Relaxed structures: RbSn3

Films of RbSn3 with (0001) faces were cut to different thicknesses. Each has the bulk's composition, and bare surfaces. The in-plane lattice was held at the bulk's, and all atoms relaxed.

RbSn3 (P63/mmc), relaxed in PBEsol (VASP):
{"group": "P6_3/mmc", "cell": {"a": 7.602, "c": 5.336}, "sites": [["Rb", "2d", "1/3", "2/3", 0.75], ["Sn", "6h", 0.1343, 0.2686, 0.25]]}

The (0001) surface of RbSn3 (P63/mmc), 5.4 Å film, relaxed in PBEsol (VASP):
8
Lattice="7.6027 0 0 -3.8014 6.5841 0 0 0 15.6863" pbc="T T F"
Rb 0 4.389 6.182
Sn 1.517 0.876 6.593
Sn 6.086 0.876 6.593
Sn 3.801 4.833 6.593
Sn 0 1.751 9.093
Sn -2.285 5.709 9.093
Sn 2.285 5.709 9.093
Rb 3.801 2.195 9.505

The (0001) surface of RbSn3 (P63/mmc), 8.1 Å film, relaxed in PBEsol (VASP):
12
Lattice="7.6027 0 0 -3.8014 6.5841 0 0 0 18.3726" pbc="T T F"
Rb 0 4.389 6.024
Sn 1.471 0.849 7.127
Sn 6.132 0.849 7.127
Sn 3.801 4.886 7.127
Rb 3.801 2.195 9.186
Sn 0 2.498 9.186
Sn -1.638 5.335 9.186
Sn 1.638 5.335 9.186
Sn 1.471 0.849 11.245
Sn 6.132 0.849 11.245
Sn 3.801 4.886 11.245
Rb 0 4.389 12.349

The (0001) surface of RbSn3 (P63/mmc), 10.7 Å film, relaxed in PBEsol (VASP):
16
Lattice="7.6027 0 0 -3.8014 6.5841 0 0 0 21.0588" pbc="T T F"
Rb 0 4.389 5.93
Sn 1.506 0.869 6.411
Sn 6.097 0.869 6.411
Sn 3.801 4.845 6.411
Sn 0 1.723 8.957
Sn -2.309 5.723 8.957
Sn 2.309 5.723 8.957
Rb 3.801 2.195 9.362
Rb 0 4.389 11.697
Sn 1.492 0.862 12.102
Sn 6.11 0.862 12.102
Sn 3.801 4.861 12.102
Sn 0 1.739 14.648
Sn -2.295 5.715 14.648
Sn 2.295 5.715 14.648
Rb 3.801 2.195 15.129
